Triclinic Li3AgMg2C4O12 from first principles

This crystal was built from Na2MgC2O6 (R-3) by replacing Na by Ag, then replacing 75% of the Ag by Li in an ordered pattern.

How was it computed?
Structure relaxed by PBEsol in the program VASP. Also run on that structure: the hybrid HSE06@PBE (GPAW).

Computing times, on virtual CPUs of a shared server
Method | k-points | One run
PBEsol (VASP) | 4×3×3 | not given
r2SCAN+rVV10 (VASP) | 4×3×3 | not given
HSE06@PBE (GPAW) | 2×2×2 | 3.5 min on 4 CPUs
One run is the wall time to compute the 22-atom cell from scratch, at fixed geometry with those k-points, plus any analysis of its bands, orbitals and charges, which differs between methods.

The formation energy's elemental references include diamond-cubic C.

Where are the atoms?
The crystal is triclinic (P1). Its primitive cell in extended XYZ format, in Å:
22
Lattice="2.3964 4.1621 0.0001 2.3991 -1.3889 -5.4119 -4.812 2.7859 -5.4196" pbc="T T T"
C 0.012 0.006 -6.655
C -2.424 4.177 -6.667
C 0.038 5.5 -4.197
C 2.345 1.433 -4.2
O -3.194 2.318 -4.254
O 1.565 2.465 -4.126
O -0.402 4.288 -4.151
O 1.853 0.234 -4.186
O -1.079 1.541 -4.144
O -1.193 4.412 -9.669
O 3.127 3.098 -6.7
O -1.682 3.105 -6.635
O 1.11 4.091 -6.631
O 1.1 1.275 -1.279
O 0.582 1.175 -6.648
O -1.87 5.344 -6.704
Li -2.421 1.406 -7.266
Li 0.023 2.773 -2.046
Li 2.395 4.158 -3.563
Ag -0.053 2.793 -8.555
Mg 0.002 0.015 -0.041
Mg -0.008 2.763 -5.416

What does the calculation predict?
Method | Band gap (eV) | Formation energy (eV/atom) | Volume per atom (Å³)
PBEsol | 2.96 | −1.851 | 9.85
HSE06@PBE | 5.02 | n/a | n/a

In PBEsol the gap is nearly direct in this ordered cell; the valence edge is mainly Ag d and O p. The machine-learned potential SevenNet-l3i5 disagrees on the volume per atom, giving 10.66 Å³.

What is known of its stability?
At 0 K, the machine-learned potential SevenNet-l3i5 finds no imaginary vibration in a supercell of 44 atoms. Its PBEsol energy of mixing from Ag2MgC2O6 and Li2MgC2O6 in the R-3 structure is +15 meV/atom.